Relaxed structures: TiSSe

In a sheet of TiSSe, one S atom in 12 was replaced by P, Cl or As. All runs used one cell of 36 atoms, in which the atoms and the in-plane lattice relaxed.

P substituting for S in a sheet of TiSSe, 1 in 12, relaxed in PBEsol (GPAW):
36
Lattice="10.2359 -5.9097 0 0 11.8194 0 0 0 15.9862" pbc="T T F"
S 1.719 -0.979 6.508
S 5.131 -0.992 6.519
S 8.542 -0.977 6.508
P 0 1.97 6.45
S 3.413 1.955 6.508
S 6.824 1.97 6.525
S 1.694 4.933 6.508
S 5.105 4.917 6.519
S 8.517 4.931 6.508
S 0 7.895 6.519
S 3.412 7.88 6.525
S 6.823 7.865 6.508
Ti 8.563 -2.974 7.841
Ti 0 0.038 7.841
Ti 1.673 2.936 7.841
Ti 5.138 -2.967 7.861
Ti 3.42 -0.005 7.852
Ti 6.844 -0.011 7.861
Ti 5.098 2.943 7.861
Ti 8.529 2.978 7.861
Ti 0 5.919 7.852
Ti 3.392 5.899 7.861
Ti 6.816 5.905 7.852
Ti 1.707 8.888 7.861
Se 3.415 -1.97 9.486
Se 6.829 -1.973 9.487
Se 1.712 0.982 9.486
Se 5.12 0.982 9.486
Se 8.531 0.988 9.486
Se 0 3.946 9.486
Se 3.407 3.937 9.487
Se 6.821 3.94 9.486
Se 1.705 6.897 9.486
Se 5.116 6.892 9.486
Se 8.524 6.891 9.486
Se 0 9.855 9.487
